Relaxed structures: PtSe2

In PtSe2, every Se atom was replaced by S or Te. Each began in the structure of PtSe2, and the atoms and the lattice relaxed within its symmetry.

PtS2 (P-3m1), held on the lattice of PtSe2, relaxed in PBE+D3(BJ) (VASP):
{"group": "P-3m1", "cell": {"a": 3.773, "c": 4.806}, "sites": [["Pt", "1a", 0, 0, 0], ["S", "2d", "1/3", "2/3", 0.2326]]}

PtS2 (P-3m1), held on the lattice of PtSe2, relaxed in LDA (GPAW):
{"group": "P-3m1", "cell": {"a": 3.739, "c": 4.745}, "sites": [["Pt", "1a", 0, 0, 0], ["S", "2d", "1/3", "2/3", 0.2319]]}

PtS2 (P-3m1), held on the lattice of PtSe2, relaxed in r2SCAN+rVV10 (VASP) (doubtful: it relaxed to a cell whose proportions differ from the given one's by over 8%):
{"group": "P-3m1", "cell": {"a": 3.735, "c": 5.27}, "sites": [["Pt", "1a", 0, 0, 0], ["S", "2d", "1/3", "2/3", 0.2167]]}
